Relaxed structures: PtAu3

In PtAu3, every Au atom was replaced by Ag or Cd. Each began in the structure of PtAu3, and the atoms and the lattice relaxed within its symmetry.

PtAu3 (P4/mmm), relaxed in PBEsol (VASP):
{"group": "P4/mmm", "cell": {"a": 2.861, "c": 8.043}, "sites": [["Au", "1b", 0, 0, 0.5], ["Au", "2h", 0.5, 0.5, 0.244], ["Pt", "1a", 0, 0, 0]]}

PtAu3 (P4/mmm), relaxed in BEEF-vdW (VASP):
{"group": "P4/mmm", "cell": {"a": 2.958, "c": 8.169}, "sites": [["Au", "1b", 0, 0, 0.5], ["Au", "2h", 0.5, 0.5, 0.2426], ["Pt", "1a", 0, 0, 0]]}

PtAu3 (P4/mmm), relaxed in LDA (Quantum ESPRESSO):
{"group": "P4/mmm", "cell": {"a": 2.836, "c": 7.984}, "sites": [["Au", "1b", 0, 0, 0.5], ["Au", "2h", 0.5, 0.5, 0.2444], ["Pt", "1a", 0, 0, 0]]}

PtAu3 (P4/mmm), relaxed in TPSS (VASP):
{"group": "P4/mmm", "cell": {"a": 2.888, "c": 8.096}, "sites": [["Au", "1b", 0, 0, 0.5], ["Au", "2h", 0.5, 0.5, 0.244], ["Pt", "1a", 0, 0, 0]]}

PtAg3 (P4/mmm), relaxed in r2SCAN (VASP):
{"group": "P4/mmm", "cell": {"a": 2.842, "c": 8.257}, "sites": [["Ag", "1b", 0, 0, 0.5], ["Ag", "2h", 0.5, 0.5, 0.2448], ["Pt", "1a", 0, 0, 0]]}

PtAg3 (P4/mmm), relaxed in PBEsol (VASP):
{"group": "P4/mmm", "cell": {"a": 2.811, "c": 8.15}, "sites": [["Ag", "1b", 0, 0, 0.5], ["Ag", "2h", 0.5, 0.5, 0.2455], ["Pt", "1a", 0, 0, 0]]}

PtAg3 (P4/mmm), relaxed in BEEF-vdW (VASP):
{"group": "P4/mmm", "cell": {"a": 2.904, "c": 8.397}, "sites": [["Ag", "1b", 0, 0, 0.5], ["Ag", "2h", 0.5, 0.5, 0.2435], ["Pt", "1a", 0, 0, 0]]}

PtAg3 (P4/mmm), relaxed in LDA (Quantum ESPRESSO):
{"group": "P4/mmm", "cell": {"a": 2.786, "c": 8.05}, "sites": [["Ag", "1b", 0, 0, 0.5], ["Ag", "2h", 0.5, 0.5, 0.2464], ["Pt", "1a", 0, 0, 0]]}

PtCd3 (P4/mmm), relaxed in r2SCAN (VASP):
{"group": "P4/mmm", "cell": {"a": 3.096, "c": 8.05}, "sites": [["Cd", "1b", 0, 0, 0.5], ["Cd", "2h", 0.5, 0.5, 0.2237], ["Pt", "1a", 0, 0, 0]]}

PtCd3 (P4/mmm), relaxed in PBEsol (VASP):
{"group": "P4/mmm", "cell": {"a": 3.025, "c": 8.169}, "sites": [["Cd", "1b", 0, 0, 0.5], ["Cd", "2h", 0.5, 0.5, 0.2259], ["Pt", "1a", 0, 0, 0]]}

PtCd3 (P4/mmm), relaxed in BEEF-vdW (VASP):
{"group": "P4/mmm", "cell": {"a": 3.17, "c": 8.203}, "sites": [["Cd", "1b", 0, 0, 0.5], ["Cd", "2h", 0.5, 0.5, 0.2214], ["Pt", "1a", 0, 0, 0]]}

PtCd3 (P4/mmm), relaxed in LDA (Quantum ESPRESSO):
{"group": "P4/mmm", "cell": {"a": 2.98, "c": 8.055}, "sites": [["Cd", "1b", 0, 0, 0.5], ["Cd", "2h", 0.5, 0.5, 0.2282], ["Pt", "1a", 0, 0, 0]]}

PtCd3 (P4/mmm), relaxed in TPSS (VASP):
{"group": "P4/mmm", "cell": {"a": 3.085, "c": 8.068}, "sites": [["Cd", "1b", 0, 0, 0.5], ["Cd", "2h", 0.5, 0.5, 0.2255], ["Pt", "1a", 0, 0, 0]]}

PtCd3 (P4/mmm), held on the lattice of PtAu3, relaxed in r2SCAN (VASP):
{"group": "P4/mmm", "cell": {"a": 2.903, "c": 8.045}, "sites": [["Cd", "1b", 0, 0, 0.5], ["Cd", "2h", 0.5, 0.5, 0.2339], ["Pt", "1a", 0, 0, 0]]}

PtCd3 (P4/mmm), held on the lattice of PtAu3, relaxed in PBEsol (VASP):
{"group": "P4/mmm", "cell": {"a": 2.861, "c": 8.043}, "sites": [["Cd", "1b", 0, 0, 0.5], ["Cd", "2h", 0.5, 0.5, 0.2353], ["Pt", "1a", 0, 0, 0]]}

PtCd3 (P4/mmm), held on the lattice of PtAu3, relaxed in BEEF-vdW (VASP):
{"group": "P4/mmm", "cell": {"a": 2.959, "c": 8.168}, "sites": [["Cd", "1b", 0, 0, 0.5], ["Cd", "2h", 0.5, 0.5, 0.2326], ["Pt", "1a", 0, 0, 0]]}

PtCd3 (P4/mmm), held on the lattice of PtAu3, relaxed in LDA (Quantum ESPRESSO):
{"group": "P4/mmm", "cell": {"a": 2.836, "c": 7.984}, "sites": [["Cd", "1b", 0, 0, 0.5], ["Cd", "2h", 0.5, 0.5, 0.2358], ["Pt", "1a", 0, 0, 0]]}
